Relaxed structures: HfRhGa

In HfRhGa, every Rh atom was replaced by Cu, Pd or Au. Each began in the structure of HfRhGa, and the atoms and the lattice relaxed within its symmetry.

HfRhGa (P-62m), relaxed in r2SCAN (our DFT code):
{"group": "P-62m", "cell": {"a": 7.279, "c": 3.238}, "sites": [["Ga", "3g", 0, 0.2758, 0.5], ["Hf", "3f", 0, 0.6104, 0], ["Rh", "1a", 0, 0, 0], ["Rh", "2d", "1/3", "2/3", 0.5]]}

HfRhGa (P-62m), relaxed in PBEsol (our DFT code):
{"group": "P-62m", "cell": {"a": 7.239, "c": 3.221}, "sites": [["Ga", "3g", 0, 0.276, 0.5], ["Hf", "3f", 0, 0.6105, 0], ["Rh", "1a", 0, 0, 0], ["Rh", "2d", "1/3", "2/3", 0.5]]}

HfRhGa (P-62m), relaxed in AM05 (VASP):
{"group": "P-62m", "cell": {"a": 7.244, "c": 3.191}, "sites": [["Ga", "3g", 0, 0.2776, 0.5], ["Hf", "3f", 0, 0.6116, 0], ["Rh", "1a", 0, 0, 0], ["Rh", "2d", "1/3", "2/3", 0.5]]}

HfRhGa (P-62m), relaxed in r2SCAN+SOC (our DFT code):
{"group": "P-62m", "cell": {"a": 7.274, "c": 3.239}, "sites": [["Ga", "3g", 0, 0.2758, 0.5], ["Hf", "3f", 0, 0.6104, 0], ["Rh", "1a", 0, 0, 0], ["Rh", "2d", "1/3", "2/3", 0.5]]}

HfRhGa (P-62m), relaxed in OFR2 (VASP):
{"group": "P-62m", "cell": {"a": 7.233, "c": 3.216}, "sites": [["Ga", "3g", 0, 0.2767, 0.5], ["Hf", "3f", 0, 0.6111, 0], ["Rh", "1a", 0, 0, 0], ["Rh", "2d", "1/3", "2/3", 0.5]]}

HfRhGa (P-62m), relaxed in HSE06 (our DFT code):
{"group": "P-62m", "cell": {"a": 7.351, "c": 3.166}, "sites": [["Ga", "3g", 0, 0.279, 0.5], ["Hf", "3f", 0, 0.6135, 0], ["Rh", "1a", 0, 0, 0], ["Rh", "2d", "1/3", "2/3", 0.5]]}

HfRhGa (P-62m), relaxed in optB88-vdW (CP2K):
{"group": "P-62m", "cell": {"a": 7.296, "c": 3.295}, "sites": [["Ga", "3g", 0, 0.2747, 0.5], ["Hf", "3f", 0, 0.6089, 0], ["Rh", "1a", 0, 0, 0], ["Rh", "2d", "1/3", "2/3", 0.5]]}

HfCuGa (P-62m), relaxed in PBEsol (our DFT code):
{"group": "P-62m", "cell": {"a": 6.446, "c": 3.885}, "sites": [["Cu", "1a", 0, 0, 0], ["Cu", "2d", "1/3", "2/3", 0.5], ["Ga", "3g", 0, 0.2507, 0.5], ["Hf", "3f", 0, 0.5791, 0]]}

HfCuGa (P-62m), relaxed in AM05 (VASP):
{"group": "P-62m", "cell": {"a": 6.436, "c": 3.883}, "sites": [["Cu", "1a", 0, 0, 0], ["Cu", "2d", "1/3", "2/3", 0.5], ["Ga", "3g", 0, 0.2503, 0.5], ["Hf", "3f", 0, 0.5786, 0]]}

HfCuGa (P-62m), relaxed in r2SCAN+SOC (our DFT code):
{"group": "P-62m", "cell": {"a": 6.463, "c": 3.918}, "sites": [["Cu", "1a", 0, 0, 0], ["Cu", "2d", "1/3", "2/3", 0.5], ["Ga", "3g", 0, 0.2502, 0.5], ["Hf", "3f", 0, 0.5779, 0]]}

HfCuGa (P-62m), relaxed in OFR2 (VASP):
{"group": "P-62m", "cell": {"a": 6.433, "c": 3.884}, "sites": [["Cu", "1a", 0, 0, 0], ["Cu", "2d", "1/3", "2/3", 0.5], ["Ga", "3g", 0, 0.2507, 0.5], ["Hf", "3f", 0, 0.5786, 0]]}

HfCuGa (P-62m), relaxed in HSE06 (our DFT code):
{"group": "P-62m", "cell": {"a": 6.49, "c": 3.962}, "sites": [["Cu", "1a", 0, 0, 0], ["Cu", "2d", "1/3", "2/3", 0.5], ["Ga", "3g", 0, 0.2497, 0.5], ["Hf", "3f", 0, 0.5754, 0]]}

HfPdGa (P-62m), unstable to distortion according to a learned potential, relaxed in PBEsol (our DFT code):
{"group": "P-62m", "cell": {"a": 7.141, "c": 3.417}, "sites": [["Ga", "3g", 0, 0.2691, 0.5], ["Hf", "3f", 0, 0.6049, 0], ["Pd", "1a", 0, 0, 0], ["Pd", "2d", "1/3", "2/3", 0.5]]}

HfPdGa (P-62m), unstable to distortion according to a learned potential, relaxed in AM05 (VASP):
{"group": "P-62m", "cell": {"a": 7.142, "c": 3.393}, "sites": [["Ga", "3g", 0, 0.2698, 0.5], ["Hf", "3f", 0, 0.6056, 0], ["Pd", "1a", 0, 0, 0], ["Pd", "2d", "1/3", "2/3", 0.5]]}

HfPdGa (P-62m), unstable to distortion according to a learned potential, relaxed in r2SCAN+SOC (our DFT code):
{"group": "P-62m", "cell": {"a": 7.164, "c": 3.452}, "sites": [["Ga", "3g", 0, 0.2682, 0.5], ["Hf", "3f", 0, 0.6043, 0], ["Pd", "1a", 0, 0, 0], ["Pd", "2d", "1/3", "2/3", 0.5]]}

HfPdGa (P-62m), unstable to distortion according to a learned potential, relaxed in OFR2 (VASP):
{"group": "P-62m", "cell": {"a": 7.122, "c": 3.423}, "sites": [["Ga", "3g", 0, 0.2692, 0.5], ["Hf", "3f", 0, 0.6051, 0], ["Pd", "1a", 0, 0, 0], ["Pd", "2d", "1/3", "2/3", 0.5]]}

HfPdGa (P-62m), unstable to distortion according to a learned potential, relaxed in HSE06 (our DFT code):
{"group": "P-62m", "cell": {"a": 7.172, "c": 3.469}, "sites": [["Ga", "3g", 0, 0.2666, 0.5], ["Hf", "3f", 0, 0.6023, 0], ["Pd", "1a", 0, 0, 0], ["Pd", "2d", "1/3", "2/3", 0.5]]}

HfAuGa (P-62m), unstable to distortion according to a learned potential, relaxed in PBEsol (our DFT code):
{"group": "P-62m", "cell": {"a": 7.44, "c": 3.33}, "sites": [["Au", "1a", 0, 0, 0], ["Au", "2d", "1/3", "2/3", 0.5], ["Ga", "3g", 0, 0.283, 0.5], ["Hf", "3f", 0, 0.6242, 0]]}

HfAuGa (P-62m), unstable to distortion according to a learned potential, relaxed in AM05 (VASP):
{"group": "P-62m", "cell": {"a": 7.434, "c": 3.309}, "sites": [["Au", "1a", 0, 0, 0], ["Au", "2d", "1/3", "2/3", 0.5], ["Ga", "3g", 0, 0.2835, 0.5], ["Hf", "3f", 0, 0.6242, 0]]}

HfAuGa (P-62m), unstable to distortion according to a learned potential, relaxed in OFR2 (VASP):
{"group": "P-62m", "cell": {"a": 7.427, "c": 3.326}, "sites": [["Au", "1a", 0, 0, 0], ["Au", "2d", "1/3", "2/3", 0.5], ["Ga", "3g", 0, 0.2836, 0.5], ["Hf", "3f", 0, 0.6251, 0]]}

HfAuGa (P-62m), unstable to distortion according to a learned potential, relaxed in HSE06 (our DFT code):
{"group": "P-62m", "cell": {"a": 7.503, "c": 3.354}, "sites": [["Au", "1a", 0, 0, 0], ["Au", "2d", "1/3", "2/3", 0.5], ["Ga", "3g", 0, 0.282, 0.5], ["Hf", "3f", 0, 0.6244, 0]]}

HfAuGa (P-62m), unstable to distortion according to a learned potential, relaxed in optB88-vdW (CP2K):
{"group": "P-62m", "cell": {"a": 7.509, "c": 3.402}, "sites": [["Au", "1a", 0, 0, 0], ["Au", "2d", "1/3", "2/3", 0.5], ["Ga", "3g", 0, 0.2812, 0.5], ["Hf", "3f", 0, 0.6233, 0]]}

HfAuGa (P-62m), held on the lattice of HfRhGa, relaxed in r2SCAN (our DFT code):
{"group": "P-62m", "cell": {"a": 7.279, "c": 3.238}, "sites": [["Au", "1a", 0, 0, 0], ["Au", "2d", "1/3", "2/3", 0.5], ["Ga", "3g", 0, 0.2837, 0.5], ["Hf", "3f", 0, 0.624, 0]]}

HfAuGa (P-62m), held on the lattice of HfRhGa, relaxed in PBEsol (our DFT code):
{"group": "P-62m", "cell": {"a": 7.239, "c": 3.221}, "sites": [["Au", "1a", 0, 0, 0], ["Au", "2d", "1/3", "2/3", 0.5], ["Ga", "3g", 0, 0.2836, 0.5], ["Hf", "3f", 0, 0.6233, 0]]}

HfAuGa (P-62m), held on the lattice of HfRhGa, relaxed in AM05 (VASP):
{"group": "P-62m", "cell": {"a": 7.244, "c": 3.191}, "sites": [["Au", "1a", 0, 0, 0], ["Au", "2d", "1/3", "2/3", 0.5], ["Ga", "3g", 0, 0.2846, 0.5], ["Hf", "3f", 0, 0.6238, 0]]}

HfAuGa (P-62m), held on the lattice of HfRhGa, relaxed in r2SCAN+SOC (our DFT code):
{"group": "P-62m", "cell": {"a": 7.274, "c": 3.239}, "sites": [["Au", "1a", 0, 0, 0], ["Au", "2d", "1/3", "2/3", 0.5], ["Ga", "3g", 0, 0.2834, 0.5], ["Hf", "3f", 0, 0.6238, 0]]}

HfAuGa (P-62m), held on the lattice of HfRhGa, relaxed in OFR2 (VASP):
{"group": "P-62m", "cell": {"a": 7.233, "c": 3.216}, "sites": [["Au", "1a", 0, 0, 0], ["Au", "2d", "1/3", "2/3", 0.5], ["Ga", "3g", 0, 0.2841, 0.5], ["Hf", "3f", 0, 0.624, 0]]}

HfAuGa (P-62m), held on the lattice of HfRhGa, relaxed in HSE06 (our DFT code):
{"group": "P-62m", "cell": {"a": 7.351, "c": 3.165}, "sites": [["Au", "1a", 0, 0, 0], ["Au", "2d", "1/3", "2/3", 0.5], ["Ga", "3g", 0, 0.2853, 0.5], ["Hf", "3f", 0, 0.6254, 0]]}
